Relaxed structures from a DFT study of interstitial Cl in MoTe2 (P63/mmc)

They can include metastable forms and reference structures, such as a clean host or a free molecule. Learned potentials proposed many of the starting structures, and made any amorphous part.

A periodic cell (ClMo18Te36, net moment 1 μB), relaxed in HSE06:
55
Lattice="10.6266 0 0 5.3133 9.2029 0 0 0 14.1809" pbc="T T T"
Te 8.856 1.027 1.919
Te 7.084 4.091 1.925
Te 10.633 4.089 1.921
Te 5.319 7.155 1.924
Te 8.857 7.165 1.923
Te 12.394 7.156 1.919
Te 1.723 0.993 1.988
Te 5.359 0.996 1.981
Te 3.543 4.149 1.992
Mo 3.538 2.041 3.698
Mo 7.1 2.045 3.712
Mo 10.598 2.049 3.714
Mo 5.326 5.125 3.718
Mo 8.859 5.111 3.681
Mo 12.378 5.13 3.716
Mo 7.076 8.152 3.718
Mo 10.634 8.157 3.712
Mo 14.164 8.176 3.686
Te 1.767 1.022 5.463
Te 5.316 1.021 5.464
Te 8.852 1.008 5.475
Te 3.541 4.095 5.464
Te 7.109 4.098 5.464
Te 10.612 4.1 5.471
Te 8.863 7.138 5.467
Te 5.298 7.165 5.476
Te 12.411 7.167 5.479
Te 5.391 5.135 8.648
Te 7.082 8.104 8.642
Te 7.139 2.054 8.693
Te 10.592 2.084 8.728
Te 12.329 5.136 8.715
Te 10.637 8.127 8.685
Te 3.527 2.05 8.781
Te 8.819 5.137 8.899
Te 14.197 8.155 8.917
Mo 1.565 0.786 10.469
Mo 5.537 0.888 10.46
Mo 3.621 4.415 10.459
Mo 5.492 7.049 10.55
Mo 12.28 7.098 10.547
Mo 8.846 7.334 10.548
Mo 8.856 1.149 10.552
Mo 6.949 4.01 10.553
Mo 10.664 4.079 10.558
Te 3.515 2.076 11.609
Te 8.815 5.141 12.229
Te 14.193 8.153 12.197
Te 10.633 2.048 12.341
Te 7.076 2.016 12.361
Te 5.316 5.108 12.399
Te 12.384 5.119 12.353
Te 7.075 8.17 12.406
Te 10.638 8.19 12.367
Cl 3.54 2.085 13.915

A periodic cell (ClMo18Te36, charge -1), relaxed in HSE06:
55
Lattice="10.6266 0 0 5.3133 9.2029 0 0 0 14.1809" pbc="T T T"
Te 5.318 1.053 1.928
Te 3.567 4.088 1.929
Te 7.067 4.085 1.926
Te 10.629 4.086 1.885
Te 8.85 7.168 1.885
Te 12.401 7.165 1.887
Te 1.854 1.075 1.966
Te 8.782 1.069 1.967
Te 5.313 7.076 1.968
Mo 3.576 2.069 3.741
Mo 7.05 2.074 3.742
Mo 10.627 2.052 3.672
Mo 5.318 5.072 3.744
Mo 8.855 5.113 3.661
Mo 12.391 5.11 3.662
Mo 7.088 8.181 3.671
Mo 10.62 8.182 3.662
Mo 14.153 8.173 3.677
Te 1.77 1.026 5.449
Te 8.863 1.025 5.447
Te 10.627 4.098 5.43
Te 5.316 7.169 5.448
Te 8.86 7.16 5.429
Te 12.385 7.155 5.43
Te 5.317 1 5.487
Te 3.519 4.111 5.488
Te 7.116 4.11 5.492
Te 3.554 2.048 8.745
Te 7.08 2.043 8.745
Te 10.623 2.034 8.727
Te 5.312 5.105 8.744
Te 8.824 5.092 8.682
Te 12.42 5.092 8.686
Te 7.077 8.177 8.727
Te 10.622 8.203 8.687
Te 14.169 8.177 8.726
Mo 10.621 4.13 10.43
Mo 8.889 7.129 10.432
Mo 12.364 7.134 10.433
Mo 1.786 1.03 10.498
Mo 5.32 1.021 10.513
Mo 8.851 1.022 10.503
Mo 3.548 4.093 10.513
Mo 7.085 4.09 10.514
Mo 5.312 7.151 10.502
Te 10.627 2.127 12.207
Te 8.873 5.118 12.248
Te 12.372 5.115 12.245
Te 7.157 8.134 12.207
Te 10.621 8.15 12.247
Te 14.085 8.127 12.209
Te 3.539 2.038 12.287
Te 7.089 2.035 12.289
Te 5.311 5.117 12.29
Cl -0.001 0 14.178

A periodic cell (ClMo18Te36, charge +1), relaxed in DD-RSH-CAM:
55
Lattice="10.6266 0 0 5.3133 9.2029 0 0 0 14.1809" pbc="T T T"
Te 8.856 1.029 1.915
Te 7.087 4.093 1.921
Te 10.634 4.089 1.917
Te 5.321 7.156 1.916
Te 8.858 7.166 1.917
Te 12.394 7.156 1.916
Te 1.722 0.993 1.992
Te 5.361 0.997 1.982
Te 3.545 4.15 1.993
Mo 3.539 2.042 3.702
Mo 7.101 2.046 3.713
Mo 10.595 2.05 3.715
Mo 5.327 5.127 3.717
Mo 8.86 5.113 3.68
Mo 12.378 5.128 3.716
Mo 7.075 8.147 3.717
Mo 10.632 8.156 3.712
Mo 14.165 8.175 3.683
Te 1.767 1.02 5.465
Te 5.317 1.022 5.466
Te 8.851 1.006 5.476
Te 3.543 4.096 5.468
Te 7.11 4.102 5.467
Te 10.612 4.1 5.473
Te 8.861 7.138 5.472
Te 5.298 7.165 5.48
Te 12.413 7.168 5.478
Te 7.133 2.072 8.67
Te 10.578 2.059 8.669
Te 5.367 5.14 8.666
Te 12.343 5.146 8.659
Te 7.072 8.129 8.667
Te 10.632 8.12 8.663
Te 3.544 2.042 8.757
Te 8.861 5.116 8.938
Te 14.161 8.173 8.928
Mo 3.539 4.386 10.45
Mo 1.537 0.885 10.459
Mo 5.562 0.874 10.458
Mo 8.855 1.194 10.556
Mo 6.934 4.002 10.56
Mo 10.797 3.991 10.554
Mo 5.463 7.069 10.555
Mo 12.241 7.066 10.553
Mo 8.856 7.357 10.553
Te 3.549 2.053 11.615
Te 8.863 5.115 12.191
Te 14.159 8.169 12.196
Te 7.074 2.025 12.388
Te 10.639 2.018 12.385
Te 5.292 5.109 12.387
Te 12.413 5.111 12.393
Te 7.068 8.198 12.385
Te 10.637 8.189 12.395
Cl 3.53 2.08 13.929

A periodic cell (ClMo18Te36, net moment 1 μB), relaxed in DD-RSH-CAM:
55
Lattice="10.6266 0 0 5.3133 9.2029 0 0 0 14.1809" pbc="T T T"
Te 8.856 1.027 1.911
Te 7.085 4.092 1.918
Te 10.633 4.089 1.913
Te 5.319 7.155 1.916
Te 8.857 7.165 1.915
Te 12.395 7.157 1.911
Te 1.722 0.993 1.983
Te 5.36 0.996 1.976
Te 3.544 4.15 1.987
Mo 3.538 2.04 3.695
Mo 7.101 2.044 3.709
Mo 10.596 2.05 3.711
Mo 5.327 5.126 3.715
Mo 8.86 5.111 3.677
Mo 12.377 5.131 3.712
Mo 7.076 8.15 3.715
Mo 10.634 8.156 3.709
Mo 14.163 8.176 3.682
Te 1.767 1.022 5.463
Te 5.317 1.021 5.464
Te 8.852 1.008 5.476
Te 3.541 4.096 5.465
Te 7.11 4.099 5.465
Te 10.612 4.1 5.471
Te 8.863 7.137 5.468
Te 5.298 7.165 5.477
Te 12.412 7.168 5.48
Te 5.392 5.135 8.644
Te 7.082 8.104 8.64
Te 7.138 2.056 8.69
Te 10.586 2.083 8.722
Te 12.328 5.137 8.711
Te 10.636 8.126 8.683
Te 3.527 2.049 8.775
Te 8.822 5.136 8.903
Te 14.196 8.155 8.921
Mo 1.562 0.789 10.469
Mo 5.539 0.886 10.463
Mo 3.623 4.416 10.46
Mo 8.854 1.149 10.556
Mo 6.95 4.011 10.557
Mo 10.667 4.074 10.561
Mo 5.49 7.049 10.554
Mo 12.279 7.096 10.551
Mo 8.847 7.336 10.552
Te 3.515 2.076 11.608
Te 8.818 5.139 12.234
Te 14.192 8.152 12.201
Te 7.077 2.017 12.371
Te 10.63 2.045 12.353
Te 5.316 5.109 12.409
Te 12.384 5.119 12.363
Te 7.074 8.172 12.414
Te 10.639 8.188 12.377
Cl 3.538 2.086 13.922

A periodic cell (ClMo18Te36, charge -1), relaxed in DD-RSH-CAM:
55
Lattice="10.6266 0 0 5.3133 9.2029 0 0 0 14.1809" pbc="T T T"
Te 5.319 1.053 1.921
Te 3.567 4.088 1.923
Te 7.067 4.085 1.92
Te 10.629 4.086 1.879
Te 8.851 7.168 1.879
Te 12.401 7.165 1.881
Te 1.856 1.077 1.962
Te 8.781 1.07 1.964
Te 5.313 7.074 1.965
Mo 3.577 2.07 3.74
Mo 7.049 2.075 3.741
Mo 10.627 2.052 3.671
Mo 5.319 5.07 3.743
Mo 8.855 5.113 3.659
Mo 12.391 5.11 3.659
Mo 7.088 8.181 3.67
Mo 10.62 8.182 3.659
Mo 14.153 8.173 3.675
Te 8.862 1.026 5.449
Te 10.627 4.098 5.432
Te 5.317 7.169 5.449
Te 8.86 7.16 5.431
Te 12.385 7.155 5.432
Te 1.771 1.026 5.451
Te 5.317 1 5.49
Te 3.519 4.111 5.491
Te 7.116 4.111 5.495
Te 3.554 2.048 8.743
Te 7.08 2.043 8.743
Te 10.623 2.034 8.725
Te 5.312 5.104 8.742
Te 8.823 5.092 8.68
Te 12.42 5.091 8.683
Te 7.077 8.177 8.725
Te 10.622 8.203 8.684
Te 14.168 8.177 8.724
Mo 10.621 4.132 10.431
Mo 8.89 7.128 10.434
Mo 12.362 7.133 10.434
Mo 1.786 1.03 10.499
Mo 5.32 1.021 10.515
Mo 8.851 1.022 10.504
Mo 3.549 4.093 10.515
Mo 7.085 4.09 10.516
Mo 5.312 7.15 10.504
Te 10.626 2.128 12.21
Te 7.158 8.133 12.211
Te 14.083 8.126 12.212
Te 3.538 2.038 12.293
Te 7.089 2.035 12.295
Te 5.31 5.117 12.296
Te 8.872 5.117 12.255
Te 12.372 5.114 12.252
Te 10.621 8.15 12.253
Cl -0.001 0 14.178

A periodic cell (ClMo18Te36, atomic moments summing to 0.9 μB), relaxed in r2SCAN+rVV10:
55
Lattice="10.6266 0 0 5.3133 9.2029 0 0 0 14.1809" pbc="T T T"
Te 8.857 1.027 1.875
Te 7.083 4.089 1.88
Te 10.634 4.089 1.876
Te 5.318 7.156 1.881
Te 8.858 7.166 1.877
Te 12.395 7.157 1.875
Te 1.717 0.992 1.959
Te 5.367 0.992 1.954
Te 3.542 4.158 1.965
Mo 3.539 2.041 3.685
Mo 7.106 2.045 3.698
Mo 10.594 2.052 3.699
Mo 5.33 5.127 3.703
Mo 8.86 5.111 3.66
Mo 12.374 5.134 3.702
Mo 7.076 8.149 3.701
Mo 10.636 8.153 3.698
Mo 14.164 8.178 3.669
Te 1.766 1.022 5.468
Te 5.316 1.021 5.471
Te 8.854 1.006 5.485
Te 3.54 4.094 5.472
Te 7.112 4.098 5.467
Te 10.61 4.1 5.478
Te 8.862 7.135 5.47
Te 5.297 7.165 5.479
Te 12.413 7.169 5.487
Te 7.138 2.056 8.689
Te 10.593 2.086 8.716
Te 5.382 5.126 8.655
Te 12.331 5.145 8.695
Te 7.081 8.107 8.651
Te 10.634 8.12 8.684
Te 3.534 2.048 8.76
Te 8.834 5.127 8.895
Te 14.193 8.163 8.909
Mo 1.548 0.8 10.473
Mo 5.54 0.881 10.474
Mo 3.588 4.422 10.468
Mo 8.857 1.151 10.573
Mo 6.958 4.021 10.572
Mo 10.7 4.07 10.579
Mo 5.48 7.051 10.569
Mo 12.281 7.099 10.571
Mo 8.837 7.313 10.568
Te 3.507 2.076 11.587
Te 14.19 8.16 12.249
Te 8.828 5.13 12.276
Te 7.075 2.019 12.409
Te 10.639 2.045 12.392
Te 5.311 5.1 12.431
Te 12.391 5.122 12.417
Te 7.077 8.179 12.434
Te 10.632 8.187 12.415
Cl 3.544 2.083 13.903
